Relaxed structures: TaRu2Ge

Films of TaRu2Ge with (100) faces were cut to different thicknesses. Each has the bulk's composition, and bare surfaces. Indices refer to the conventional cell of the ordered crystal (I4/mmm). The in-plane lattice was held at the bulk's, and all atoms relaxed.

TaRu2Ge (I4/mmm), relaxed in PBEsol:
{"group": "I4/mmm", "cell": {"a": 4.13, "c": 6.791}, "sites": [["Ge", "2b", 0, 0, 0.5], ["Ru", "4d", 0, 0.5, 0.25], ["Ta", "2a", 0, 0, 0]]}

TaRu2Ge (I4/mmm), relaxed in r2SCAN+SOC:
{"group": "I4/mmm", "cell": {"a": 4.15, "c": 6.805}, "sites": [["Ge", "2b", 0, 0, 0.5], ["Ru", "4d", 0, 0.5, 0.25], ["Ta", "2a", 0, 0, 0]]}

The (100) surface of TaRu2Ge (I4/mmm), 4.1 Å film, relaxed in r2SCAN:
8
Lattice="6.8078 0 0 0 4.1498 0 0 0 15.065" pbc="T T F"
Ge 0 2.075 6.226
Ru 1.483 0 6.56
Ru 5.325 0 6.56
Ta 3.404 2.075 6.582
Ta 0 0 8.483
Ru 1.921 2.075 8.505
Ru 4.887 2.075 8.505
Ge 3.404 0 8.839

The (100) surface of TaRu2Ge (I4/mmm), 4.1 Å film, relaxed in PBEsol:
8
Lattice="6.7908 0 0 0 4.13 0 0 0 15.065" pbc="T T F"
Ge 0 2.065 6.238
Ru 1.484 0 6.566
Ru 5.307 0 6.566
Ta 3.395 2.065 6.579
Ta 0 0 8.486
Ru 1.911 2.065 8.499
Ru 4.88 2.065 8.499
Ge 3.395 0 8.827

The (100) surface of TaRu2Ge (I4/mmm), 4.1 Å film, relaxed in r2SCAN+SOC:
8
Lattice="6.8054 0 0 0 4.1498 0 0 0 15.065" pbc="T T F"
Ge 0 2.075 6.243
Ru 1.498 0 6.559
Ru 5.307 0 6.559
Ta 3.403 2.075 6.58
Ta 0 0 8.485
Ru 1.905 2.075 8.506
Ru 4.901 2.075 8.506
Ge 3.403 0 8.822

The (100) surface of TaRu2Ge (I4/mmm), 6.2 Å film, relaxed in r2SCAN:
12
Lattice="6.8078 0 0 0 4.1498 0 0 0 17.13" pbc="T T F"
Ge 0 2.075 6.347
Ta 3.404 2.075 6.473
Ru 1.656 0 6.558
Ru 5.152 0 6.558
Ta 0 0 8.565
Ge 3.404 0 8.565
Ru 1.862 2.075 8.565
Ru 4.946 2.075 8.565
Ru 1.656 0 10.572
Ru 5.152 0 10.572
Ta 3.404 2.075 10.657
Ge 0 2.075 10.783

The (100) surface of TaRu2Ge (I4/mmm), 6.2 Å film, relaxed in PBEsol:
12
Lattice="6.7908 0 0 0 4.13 0 0 0 17.13" pbc="T T F"
Ge 0 2.065 6.376
Ta 3.395 2.065 6.476
Ru 1.66 0 6.573
Ru 5.131 0 6.573
Ta 0 0 8.565
Ge 3.395 0 8.565
Ru 1.849 2.065 8.565
Ru 4.942 2.065 8.565
Ru 1.66 0 10.557
Ru 5.131 0 10.557
Ta 3.395 2.065 10.654
Ge 0 2.065 10.754

The (100) surface of TaRu2Ge (I4/mmm), 6.2 Å film, relaxed in r2SCAN+SOC:
12
Lattice="6.8054 0 0 0 4.1498 0 0 0 17.13" pbc="T T F"
Ge 0 2.075 6.349
Ta 3.403 2.075 6.474
Ru 1.657 0 6.558
Ru 5.149 0 6.558
Ta 0 0 8.565
Ge 3.403 0 8.565
Ru 1.857 2.075 8.565
Ru 4.948 2.075 8.565
Ru 1.657 0 10.572
Ru 5.149 0 10.572
Ta 3.403 2.075 10.656
Ge 0 2.075 10.781

The (100) surface of TaRu2Ge (I4/mmm), 8.3 Å film, relaxed in r2SCAN:
16
Lattice="6.8078 0 0 0 4.1498 0 0 0 19.1951" pbc="T T F"
Ge 0 2.075 6.317
Ta 3.404 2.075 6.487
Ru 1.664 0 6.552
Ru 5.144 0 6.552
Ta 0 0 8.522
Ge 3.404 0 8.528
Ru 1.773 2.075 8.54
Ru 5.035 2.075 8.54
Ru 1.631 0 10.655
Ru 5.176 0 10.655
Ge 0 2.075 10.667
Ta 3.404 2.075 10.673
Ru 1.74 2.075 12.643
Ru 5.068 2.075 12.643
Ta 0 0 12.708
Ge 3.404 0 12.878

The (100) surface of TaRu2Ge (I4/mmm), 8.3 Å film, relaxed in PBEsol:
16
Lattice="6.7908 0 0 0 4.13 0 0 0 19.1951" pbc="T T F"
Ge 0 2.065 6.355
Ta 3.395 2.065 6.495
Ru 1.672 0 6.572
Ru 5.119 0 6.572
Ta 0 0 8.526
Ge 3.395 0 8.541
Ru 1.767 2.065 8.547
Ru 5.024 2.065 8.547
Ru 1.629 0 10.648
Ru 5.162 0 10.648
Ge 0 2.065 10.654
Ta 3.395 2.065 10.669
Ru 1.723 2.065 12.623
Ru 5.067 2.065 12.623
Ta 0 0 12.7
Ge 3.395 0 12.84

The (100) surface of TaRu2Ge (I4/mmm), 8.3 Å film, relaxed in r2SCAN+SOC:
16
Lattice="6.8054 0 0 0 4.1498 0 0 0 19.1951" pbc="T T F"
Ge 0 2.075 6.319
Ta 3.403 2.075 6.489
Ru 1.665 0 6.552
Ru 5.14 0 6.552
Ta 0 0 8.523
Ge 3.403 0 8.528
Ru 1.77 2.075 8.542
Ru 5.036 2.075 8.542
Ru 1.633 0 10.653
Ru 5.172 0 10.653
Ge 0 2.075 10.667
Ta 3.403 2.075 10.672
Ru 1.737 2.075 12.644
Ru 5.068 2.075 12.644
Ta 0 0 12.706
Ge 3.403 0 12.876

The (100) surface of TaRu2Ge (I4/mmm), 10.3 Å film, relaxed in r2SCAN:
20
Lattice="6.8078 0 0 0 4.1498 0 0 0 21.2601" pbc="T T F"
Ge 0 2.075 6.317
Ru 1.65 0 6.55
Ru 5.157 0 6.55
Ta 3.404 2.075 6.455
Ta 0 0 8.532
Ge 3.404 0 8.489
Ru 1.787 2.075 8.536
Ru 5.02 2.075 8.536
Ru 1.733 0 10.63
Ru 5.075 0 10.63
Ge 0 2.075 10.63
Ta 3.404 2.075 10.63
Ta 0 0 12.728
Ru 1.787 2.075 12.724
Ru 5.02 2.075 12.724
Ge 3.404 0 12.772
Ru 1.65 0 14.71
Ru 5.157 0 14.71
Ta 3.404 2.075 14.805
Ge 0 2.075 14.943

The (100) surface of TaRu2Ge (I4/mmm), 10.3 Å film, relaxed in PBEsol:
20
Lattice="6.7908 0 0 0 4.13 0 0 0 21.2601" pbc="T T F"
Ge 0 2.065 6.354
Ta 3.395 2.065 6.47
Ru 1.655 0 6.573
Ru 5.135 0 6.573
Ta 0 0 8.54
Ge 3.395 0 8.507
Ru 1.778 2.065 8.548
Ru 5.012 2.065 8.548
Ru 1.721 0 10.63
Ru 5.069 0 10.63
Ge 0 2.065 10.63
Ta 3.395 2.065 10.63
Ta 0 0 12.72
Ru 1.778 2.065 12.713
Ru 5.012 2.065 12.713
Ge 3.395 0 12.753
Ru 1.655 0 14.687
Ru 5.135 0 14.687
Ta 3.395 2.065 14.79
Ge 0 2.065 14.906

The (100) surface of TaRu2Ge (I4/mmm), 10.3 Å film, relaxed in r2SCAN+SOC:
20
Lattice="6.8054 0 0 0 4.1498 0 0 0 21.2601" pbc="T T F"
Ge 0 2.075 6.317
Ru 1.652 0 6.549
Ru 5.154 0 6.549
Ta 3.403 2.075 6.457
Ta 0 0 8.533
Ge 3.403 0 8.488
Ru 1.784 2.075 8.538
Ru 5.021 2.075 8.538
Ru 1.732 0 10.63
Ru 5.073 0 10.63
Ge 0 2.075 10.63
Ta 3.403 2.075 10.63
Ta 0 0 12.727
Ru 1.784 2.075 12.722
Ru 5.021 2.075 12.722
Ge 3.403 0 12.772
Ru 1.652 0 14.711
Ru 5.154 0 14.711
Ta 3.403 2.075 14.803
Ge 0 2.075 14.943
